Relaxed structures: RhPtPb4

A uniaxial stress strained RhPtPb4 along [100]. Positive strain is tensile. Indices refer to the conventional cell of the ordered crystal (Cmme). On the tetragonal axes of the simpler crystal in which Rh and Pt aren't told apart, [100] is of the type <001>. The atoms and the rest of the lattice relaxed, so that the only stress is the imposed one.

RhPtPb4 (Cmme), -1% uniaxial strain along [100], relaxed in PBE (VASP):
{"group": "Cmme", "cell": {"a": 5.84, "b": 9.845, "c": 9.868}, "sites": [["Pb", "4g", 0, 0.25, 0.5894], ["Pb", "4g", 0, 0.25, 0.9149], ["Pb", "8m", 0, 0.0873, 0.2419], ["Pt", "4b", 0.25, 0, 0.5], ["Rh", "4a", 0.25, 0, 0]]}

RhPtPb4 (Cmme), +1% uniaxial strain along [100], relaxed in PBE (VASP):
{"group": "Cmme", "cell": {"a": 5.958, "b": 9.784, "c": 9.792}, "sites": [["Pb", "4g", 0, 0.25, 0.5885], ["Pb", "4g", 0, 0.25, 0.9155], ["Pb", "8m", 0, 0.0867, 0.2425], ["Pt", "4b", 0.25, 0, 0.5], ["Rh", "4a", 0.25, 0, 0]]}

RhPtPb4 (Cmme), +2% uniaxial strain along [100], relaxed in PBE (VASP):
{"group": "Cmme", "cell": {"a": 6.017, "b": 9.751, "c": 9.759}, "sites": [["Pb", "4g", 0, 0.25, 0.5881], ["Pb", "4g", 0, 0.25, 0.9159], ["Pb", "8m", 0, 0.0863, 0.2429], ["Pt", "4b", 0.25, 0, 0.5], ["Rh", "4a", 0.25, 0, 0]]}

RhPtPb4 (Cmme), +2% uniaxial strain along [100], other dimensions held, relaxed in PBE (VASP):
{"group": "Cmme", "cell": {"a": 6.017, "b": 9.814, "c": 9.829}, "sites": [["Pb", "4g", 0, 0.25, 0.5878], ["Pb", "4g", 0, 0.25, 0.9159], ["Pb", "8m", 0, 0.0861, 0.2424], ["Pt", "4b", 0.25, 0, 0.5], ["Rh", "4a", 0.25, 0, 0]]}
